Relaxed structures: Y8Si3Te4Se

One point defect at a time was put into Y8Si3Te4Se: Y vacancy (next to 3 Si and 3 Te); C interstitial. The perfect cell has 32 atoms. Its lattice was held, and the atoms relaxed.

Y8Si3Te4Se (R-3m), relaxed in r2SCAN:
{"group": "R-3m", "cell": {"a": 8.44, "c": 21.231}, "sites": [["Se", "3b", 0, 0, 0.5], ["Si", "9d", 0, 0.5, 0.5], ["Te", "3a", 0, 0, 0], ["Te", "9e", 0, 0.5, 0], ["Y", "6c", 0, 0, 0.2397], ["Y", "18h", 0.0095, 0.5048, 0.7604]]}

Y8Si3Te4Se (R-3m), relaxed in PBEsol:
{"group": "R-3m", "cell": {"a": 8.313, "c": 20.929}, "sites": [["Se", "3b", 0, 0, 0.5], ["Si", "9d", 0, 0.5, 0.5], ["Te", "3a", 0, 0, 0], ["Te", "9e", 0, 0.5, 0], ["Y", "6c", 0, 0, 0.2404], ["Y", "18h", 0.0077, 0.5039, 0.7598]]}

A neutral Y vacancy (next to 3 Si and 3 Te) in Y8Si3Te4Se (R-3m), 32-atom cell, relaxed in r2SCAN:
{"group": "R3m", "cell": {"a": 8.44, "c": 42.463}, "sites": [["Se", "3a", 0, 0, 0.2502], ["Se", "3a", 0, 0, 0.7502], ["Si", "9b", 0.0003, 0.5002, 0.7507], ["Si", "9b", 0.1667, 0.3334, 0.583], ["Te", "3a", 0, 0, 0.0001], ["Te", "3a", 0, 0, 0.5002], ["Te", "9b", 0.1672, 0.3343, 0.3333], ["Te", "9b", 0.1694, 0.3389, 0.8331], ["Y", "3a", 0, 0, 0.3799], ["Y", "3a", 0, 0, 0.6196], ["Y", "3a", 0, 0, 0.8775], ["Y", "9b", 0.0093, 0.5047, 0.1206], ["Y", "9b", 0.0104, 0.5052, 0.6196], ["Y", "9b", 0.1696, 0.3391, 0.2123], ["Y", "9b", 0.1733, 0.3466, 0.7147]]}

A neutral Y vacancy (next to 3 Si and 3 Te) in Y8Si3Te4Se (R-3m), 32-atom cell, relaxed in PBEsol:
{"group": "R3m", "cell": {"a": 8.313, "c": 41.857}, "sites": [["Se", "3a", 0, 0, 0.2499], ["Se", "3a", 0, 0, 0.7499], ["Si", "9b", 0.0007, 0.5003, 0.7504], ["Si", "9b", 0.1698, 0.3396, 0.5818], ["Te", "3a", 0, 0, 0.4999], ["Te", "3a", 0, 0, 0], ["Te", "9b", 0.0101, 0.505, 0.5008], ["Te", "9b", 0.1671, 0.3341, 0.3332], ["Y", "3a", 0, 0, 0.1231], ["Y", "3a", 0, 0, 0.3801], ["Y", "3a", 0, 0, 0.6197], ["Y", "9b", 0.0049, 0.5025, 0.1211], ["Y", "9b", 0.0091, 0.5045, 0.6195], ["Y", "9b", 0.1696, 0.3392, 0.2121], ["Y", "9b", 0.1711, 0.3422, 0.7136]]}

A neutral C interstitial in Y8Si3Te4Se (R-3m), 32-atom cell, relaxed in r2SCAN:
33
Lattice="-4.2198 7.309 0 4.2198 7.309 0 0 -4.8726 -14.1542" pbc="T T T"
Te -2.096 -1.136 -13.976
Y 0.005 -2.477 -12.163
Y 2.134 1.306 -12.182
Y -2.206 1.354 -12.163
Y -0.018 4.936 -12.116
Se -0.027 0.058 -10.64
Si -2.128 3.718 -10.586
Si 2.103 3.692 -10.619
Si -0.035 7.395 -10.619
Y -0.002 2.548 -9.079
Y -2.078 6.144 -9.079
Y 2.011 6.108 -9.111
Y -0.028 9.803 -9.05
Te -0.067 -2.312 -7.14
Te -2.1 1.209 -7.14
Te 2.088 1.279 -7.051
Te -0.033 4.928 -7.112
Y -2.202 3.675 -5.304
Y -0.018 0.063 -5.057
Y 2.049 3.835 -5.122
Y 0.062 7.276 -5.122
Si -0.106 2.703 -3.578
Si -1.996 5.976 -3.578
Se -0.194 9.707 -3.623
Si 2.152 6.189 -3.493
C -1.603 4.021 -3.123
Y -2.275 8.505 -2.018
Y 2.121 8.839 -2.05
Y 0.212 12.146 -2.05
Y 0.092 5 -1.836
Te 4.143 7.338 -0.064
Te -0.02 7.464 -0.004
Te -2.049 10.979 -0.004

A neutral C interstitial in Y8Si3Te4Se (R-3m), 32-atom cell, relaxed in PBEsol:
33
Lattice="-4.1567 7.1996 0 4.1567 7.1996 0 0 -4.7998 -13.9525" pbc="T T T"
Te -2.062 -1.117 -13.78
Y 0.011 -2.43 -12.006
Y -2.162 1.334 -12.006
Y 2.085 1.277 -12.024
Y -0.012 4.865 -11.946
Se -0.031 0.055 -10.493
Si 2.079 3.632 -10.47
Si -0.035 7.294 -10.47
Si -2.093 3.664 -10.43
Y 1.985 6.019 -8.977
Y 0.004 2.497 -8.939
Y -2.056 6.064 -8.939
Y -0.022 9.66 -8.898
Te -0.07 -2.26 -7.044
Te -2.055 1.179 -7.044
Te -0.037 4.851 -7.011
Te 2.058 1.261 -6.944
Y -2.194 3.606 -5.252
Y 2.035 3.779 -5.065
Y 0.071 7.181 -5.065
Y -0.012 0.066 -4.989
Se -0.191 9.562 -3.574
Si -0.113 2.679 -3.53
Si -1.956 5.872 -3.53
Si 2.12 6.096 -3.43
C -1.601 3.948 -3.062
Y -2.239 8.38 -1.984
Y 2.072 8.706 -2.007
Y 0.2 11.95 -2.007
Y 0.099 4.93 -1.782
Te 4.07 7.223 -0.069
Te -0.022 7.367 -0.004
Te -2.007 10.806 -0.004
